Relaxed structures from a DFT study of Sn on Te's site in As2Te3 (C2/m)

They can include metastable forms and reference structures, such as a clean host or a free molecule. Learned potentials proposed many of the starting structures, and made any amorphous part.

A periodic cell (As20SnTe29, charge -2), relaxed in HSE06:
50
Lattice="-0.8559 0 9.9521 7.3066 -10.0542 0.0239 7.3066 10.0542 0.0239" pbc="T T T"
Te 5.253 -1.957 0.344
Te 5.253 1.961 0.345
Te 5.442 -6.006 0.383
Te 5.442 6.014 0.386
Te 12.892 0.004 0.457
As 2.626 -1.934 1.248
As 2.623 1.933 1.254
As 10.265 -3.902 1.444
As 10.349 0.005 1.356
As 10.264 3.912 1.438
Te 7.449 0.005 2.569
Te 7.485 -3.97 2.695
Te 7.483 3.979 2.694
Te 7.531 -7.993 2.838
Te 7.528 8.002 2.836
Te 10.875 -1.938 3.43
Te 3.687 0.001 3.406
Te 10.876 1.949 3.427
Te 3.701 -4.162 3.559
Te 3.705 4.165 3.562
As 8.375 -1.931 4.135
As 8.375 1.941 4.133
As 8.531 -5.884 4.249
As 1.241 -0.003 4.221
As 8.532 5.889 4.25
As 5.084 5.871 5.648
As 5.095 -5.874 5.656
As 5.13 -1.913 5.657
As 5.132 1.923 5.66
As 12.857 0.002 5.945
Te 2.691 -2.002 6.635
Te 10.355 0.003 6.635
Te 2.691 2.009 6.638
Te 10.051 -3.932 6.727
Te 10.056 3.937 6.725
Te 6.156 -3.942 7.128
Te 6.211 0.004 7.122
Te 6.154 3.949 7.129
Te 6.388 -7.951 7.312
Te 6.387 7.953 7.306
As 3.303 0.005 8.46
As 11.059 2.055 8.55
As 3.589 -3.914 8.65
As 11.061 -2.051 8.551
As 3.584 3.92 8.655
Sn 0.736 0.003 9.512
Te 8.511 -2.017 9.594
Te 8.51 2.021 9.59
Te 8.35 -6.027 9.702
Te 8.351 6.032 9.692

A periodic cell (As20SnTe29), relaxed in DD-RSH-CAM:
50
Lattice="-0.8559 0 9.9521 7.3066 -10.0542 0.0239 7.3066 10.0542 0.0239" pbc="T T T"
Te 5.368 -2.028 0.336
Te 5.149 2.003 0.292
Te 5.442 5.99 0.349
Te 5.4 -6.055 0.444
Te 12.682 0.081 0.538
As 2.5 2.103 1.211
As 10.278 -3.827 1.395
As 2.761 -2.077 1.361
As 10.113 0.072 1.425
As 10.202 3.957 1.518
Te 7.431 -0.061 2.749
Te 7.454 4.001 2.73
Te 7.559 8.016 2.785
Te 7.525 -4.068 2.904
Te 7.499 -8.03 2.972
Te 10.967 -1.98 3.362
Te 3.788 -0.027 3.366
Te 3.686 -4.17 3.52
Te 10.854 1.903 3.468
Te 3.797 3.979 3.487
As 8.338 1.955 4.241
As 8.512 -2.053 4.318
As 1.321 0.002 4.257
As 8.483 5.969 4.277
As 8.604 -5.9 4.537
As 4.807 5.643 5.328
As 5.234 -1.98 5.546
As 5.118 1.834 5.562
As 5.161 -5.916 5.671
As 13.021 0.143 6.048
Te 9.751 -4.062 6.477
Te 2.796 -2.053 6.572
Te 10.464 -0.05 6.563
Te 2.668 1.898 6.584
Te 10.031 3.971 6.676
Te 6.376 -0.058 6.967
Te 6.029 3.94 6.995
Te 6.227 -3.965 7.129
Te 6.374 -7.741 7.372
Te 6.693 8.502 7.793
As 3.608 -0.103 8.417
As 3.506 3.891 8.498
As 3.619 -3.974 8.617
As 10.904 2.148 8.575
As 11.127 -1.784 8.737
Te 8.521 -1.978 9.531
Te 8.256 -5.967 9.596
Sn 1.168 -0.125 9.575
Te 8.38 2.07 9.612
Te 8.38 5.967 9.688

A periodic cell (As20SnTe29, charge -1, net moment 1 μB), relaxed in DD-RSH-CAM:
50
Lattice="-0.8559 0 9.9521 7.3066 -10.0542 0.0239 7.3066 10.0542 0.0239" pbc="T T T"
Te 5.268 -2.007 0.347
Te 5.259 2.014 0.344
Te 5.446 -6.063 0.372
Te 12.793 0 0.435
Te 5.447 6.065 0.368
As 2.646 -2.011 1.237
As 2.643 2.021 1.222
As 10.222 0.007 1.316
As 10.229 -3.831 1.376
As 10.222 3.842 1.38
Te 7.419 -0.001 2.639
Te 7.467 -4.042 2.787
Te 7.468 4.041 2.782
Te 7.577 -7.982 3
Te 7.579 7.994 2.995
Te 10.872 -1.954 3.412
Te 10.868 1.953 3.417
Te 3.791 -4.049 3.53
Te 3.845 0.001 3.45
Te 3.795 4.04 3.524
As 8.38 -1.963 4.2
As 8.375 1.961 4.198
As 8.564 -5.914 4.376
As 1.392 0.005 4.37
As 8.563 5.917 4.369
As 4.858 -5.706 5.427
As 4.846 5.695 5.411
As 5.134 -1.873 5.619
As 5.121 1.868 5.623
As 13.049 0.017 5.998
Te 10.485 0.001 6.52
Te 2.681 -1.993 6.645
Te 9.921 -3.97 6.706
Te 2.67 1.989 6.651
Te 9.926 3.97 6.716
Te 6.082 -3.985 7.08
Te 6.223 0 7.148
Te 6.072 3.984 7.076
Te 6.447 -7.948 7.43
Te 6.48 8.017 7.461
As 3.348 -0.012 8.441
As 11.137 -1.997 8.514
As 11.126 2.03 8.497
As 3.617 -3.962 8.61
As 3.607 3.967 8.595
Te 8.465 -2.007 9.544
Sn 0.78 -0.011 9.514
Te 8.454 2.018 9.551
Te 8.306 -6.01 9.654
Te 8.312 6.014 9.663

A periodic cell (As20SnTe29, charge -2), relaxed in DD-RSH-CAM:
50
Lattice="-0.8559 0 9.9521 7.3066 -10.0542 0.0239 7.3066 10.0542 0.0239" pbc="T T T"
Te 5.276 -1.954 0.332
Te 5.277 1.959 0.333
Te 5.465 -6.017 0.369
Te 5.466 6.025 0.367
Te 12.918 0.004 0.469
As 2.619 -1.961 1.234
As 2.618 1.963 1.24
As 10.24 -3.874 1.386
As 10.342 0.005 1.374
As 10.237 3.887 1.384
Te 7.477 0.004 2.629
Te 7.512 -3.978 2.764
Te 7.508 3.987 2.76
Te 7.586 -7.997 2.955
Te 7.583 8.008 2.952
Te 10.929 -1.941 3.435
Te 3.83 0 3.44
Te 10.926 1.951 3.432
Te 3.779 -4.108 3.552
Te 3.783 4.103 3.551
As 8.431 -1.934 4.199
As 8.428 1.945 4.196
As 8.583 -5.886 4.319
As 1.364 -0.005 4.346
As 8.584 5.889 4.319
As 4.924 -5.775 5.514
As 4.907 5.766 5.498
As 5.039 -1.877 5.562
As 5.04 1.883 5.568
As 12.891 0.006 5.94
Te 2.611 -2.006 6.636
Te 10.363 0.004 6.64
Te 2.61 2.011 6.64
Te 9.956 -3.944 6.75
Te 9.961 3.949 6.75
Te 6.08 -3.956 7.077
Te 6.145 0.001 7.071
Te 6.076 3.963 7.074
Te 6.376 -7.941 7.311
Te 6.377 7.953 7.308
As 3.27 0.004 8.439
As 11.138 -2.031 8.522
As 11.131 2.039 8.524
As 3.649 -3.942 8.65
As 3.646 3.948 8.653
Sn 0.687 0.004 9.507
Te 8.491 -1.998 9.598
Te 8.489 2.002 9.596
Te 8.332 -6.016 9.693
Te 8.33 6.022 9.682
